Orthorhombic Ca4Co6MoO16 from first principles

The starting structure is that of Ca4Al6WO16 (I-43m), with Al replaced by Co, and W replaced by Mo.

VASP relaxed the atoms and the lattice in PBE+U, with PBE PAW potentials (O, Ca_pv, Co, Mo_pv), a 520 eV cutoff, Gaussian smearing of 0.05 eV, U = 3.32 eV on Co d, U = 4.38 eV on Mo d and 4×4×4 k-points along the computed cell's own vectors. r2SCAN was run once at that geometry, with no U, from the same starting spins. The spins are collinear and spin–orbit coupling is left out, so no moment has an orbital part. An atom's moment is the part within a sphere round it, so the atoms' moments needn't add up to the cell's. In a test, such moments on V to Ni lay typically 0.2 to 0.4 μB from measured ordered moments. In a test, a search of spin orders like the one below ended with antiparallel spins for three in four known antiferromagnets, and with parallel ones for seven in eight ferromagnets.

Computing times, on virtual CPUs of a shared server
Method | k-points | Work | Runs | Total CPU time
PBE+U (VASP) | 4×4×4 | 1 cell of 27 atoms, relaxed | 18 | 30 h
r2SCAN (VASP) | 4×4×4 | 1 cell of 27 atoms, fixed geometry | 1 | 3.9 h
A total includes any relaxation, mostly from another method's geometry, and further runs for band edges, spin states, other properties or references, whose cells and meshes can differ.

A machine-learned potential finds that the relaxed structure, once disturbed, distorts and gains about 6 meV per atom or more. The PBE+U formation energy is against the pure elements, each relaxed by the same method but with no U on Co or Mo. It includes the fitted corrections of Wang et al. (2021) that the Materials Project uses: −0.687 eV for each O, −1.638 eV for each Co and −3.202 eV for each Mo. In a test on known compounds, such values lay typically 0.05 eV per atom from measured enthalpies, and over 0.18 in one case of ten. It doesn't show whether the crystal is stable against other compounds.

The crystal is orthorhombic (Fmm2). Its 27-atom cell in extended XYZ format, in Å:
27
Lattice="-4.8241 4.7892 4.7892 4.8241 -4.7706 4.7706 4.8241 4.7706 -4.7706" pbc="T T T"
O 0.267 3.145 3.145
O 1.699 1.72 5.049
O 1.699 5.049 1.72
O 3.131 -0.279 6.441
O 3.131 6.441 -0.279
O 3.131 0.298 3.118
O 6.523 -0.26 3.069
O 4.525 -1.689 1.689
O 4.525 1.689 -1.689
O 6.523 3.069 -0.26
O 3.131 3.118 0.298
O 3.863 3.77 3.77
O 1.069 1.015 -1.015
O -0.961 1.019 1.019
O 1.069 -1.015 1.015
O 5.091 1.644 1.644
Ca 7.114 -2.463 2.463
Ca 7.114 2.463 -2.463
Ca 2.486 2.556 2.556
Ca 7.311 2.233 2.233
Co 2.407 4.78 0.009
Co -0.031 4.795 2.397
Co -0.031 2.397 4.795
Co 4.794 2.393 -0.006
Co 4.794 -0.006 2.393
Co 2.407 0.009 4.78
Mo 0.052 0 0

Spin moments in μB, in the same order of atoms:
PBE+U: 0.00 −0.30 0.30 −0.02 0.02 −0.02 0.30 0.00 0.00 −0.30 0.02 0.00 0.00 0.00 0.00 0.00 0.00 0.00 0.00 0.00 2.95 2.90 −2.90 −2.90 2.90 −2.95 0.00
r2SCAN: 0.00 −0.20 0.20 0.12 −0.12 0.12 0.20 0.00 0.00 −0.20 −0.12 0.00 0.00 0.00 0.00 0.00 0.00 0.00 0.00 0.00 1.86 2.75 −2.75 −2.75 2.75 −1.86 0.00

Net spin moment of the 27-atom cell: PBE+U gives 0.00 μB, r2SCAN gives 0.00 μB
Formation energy: PBE+U gives −2.039 eV/atom
Volume: PBE+U gives 16.33 Å³ per atom

In PBE+U the state given has antiparallel spins that cancel, and a gap at the computed k-points. Its spins started with sizes of 0.6 μB on Co. The crystal was first relaxed from a start with parallel spins, and two other patterns of signs were then tried at that geometry. The lower lay 188 meV per atom of Co below the first state, so it was relaxed in its turn and is the one given. The first had parallel spins, with a net moment of 22.27 μB for this cell. An order that wasn't tried may lie lower. The relaxation kept the symmetry of the atoms and their starting spins. Any distortions of under 0.02 Å were then averaged out. The crystal started in the space group I-43m and ended in Fmm2. That change may belong to this one state at 0 K, and need not be seen in a sample. r2SCAN reached another spin state than PBE+U did.